FePdSe4 (P21/c)

FePdSe4 was derived from FeNiSe4 (P21/c) by replacing Ni by Pd.

PBEsol: plane-wave DFT (our DFT code), gave the structure
PET-OMat-S: machine-learned potential, relaxed for itself
r2SCAN: meta-GGA DFT (our DFT code), relaxed for itself
HSE06: hybrid DFT (our DFT code), relaxed for itself

Computing times, on virtual CPUs of a shared AMD EPYC server
Method | k-points | One run
PBEsol (our DFT code) | 6×6×6 | 2 min on 1 CPU
TASK (VASP) | 6×6×6 | not given
r2SCAN (our DFT code) | 6×6×6 | 95 s on 2 CPUs
HSE06 (our DFT code) | 6×6×6 | 2.8 min on 16 CPUs
PET-OMat-S | n/a | under 1 s on 1 CPU
PBEsol+DMFT (w2dynamics) | 6×6×6 | not given
One run is the wall time to compute the 12-atom cell from scratch, at fixed geometry with those k-points, plus any analysis of its bands, orbitals and charges, which differs between methods. DMFT's k-points and times are for primitive cells, which can have fewer atoms, and one run covers its bands and all the iterations of its loop.

The properties listed below are for a state with no moment on Fe. The density of states is a broadened average over interpolated bands, and can be 20% or more from the value at the Fermi level itself.

data_FePdSe4
_symmetry_space_group_name_H-M 'P21/c'
_symmetry_Int_Tables_number 14
_cell_length_a 5.93
_cell_length_b 5.915
_cell_length_c 5.892
_cell_angle_alpha 90
_cell_angle_beta 90.75
_cell_angle_gamma 90
loop_
_atom_site_label
_atom_site_fract_x
_atom_site_fract_y
_atom_site_fract_z
Fe1 0.5 0 0.5
Pd1 0 0 0
Se1 0.8592 0.386 0.1111
Se2 0.3938 0.365 0.3636

Property | PBEsol | PET-OMat-S | r2SCAN | HSE06
Formation energy (eV/atom) | −0.358 | −0.283 | −0.237 | −0.197
Volume per atom (Å³) | 17.22 | 18.20 | 17.92 | 18.24
Bulk modulus (GPa) | 122 | 96 | 106 | n/a
Density of states within 0.4 eV of E_F (states/eV per atom) | 0.64 | n/a | 0.62 | n/a
Shear modulus (GPa) | 58 | 50 | 48 | n/a
Debye temperature from elasticity (K) | 354 | 329 | 324 | n/a
Highest phonon at Γ (cm⁻¹) | 277 | 238 | 260 | n/a

It has no band gap in PBEsol, and the states at the Fermi level are mainly Se p and Fe d. Dynamical mean-field theory (PBEsol+DMFT in w2dynamics; U = 6.6 eV and J = 0.82 eV on Fe d; U = 5.1 eV and J = 0.7 eV on Pd d; a static U of 3 eV on Se p) describes the paramagnet at 600 K. Such results depend on U and J, and some true Mott insulators stay metals. The paramagnet is a Fermi liquid. It has a mass enhancement of 1.3 and no large unscreened d moment.

At 0 K, PBEsol finds no imaginary vibration at the zone centre.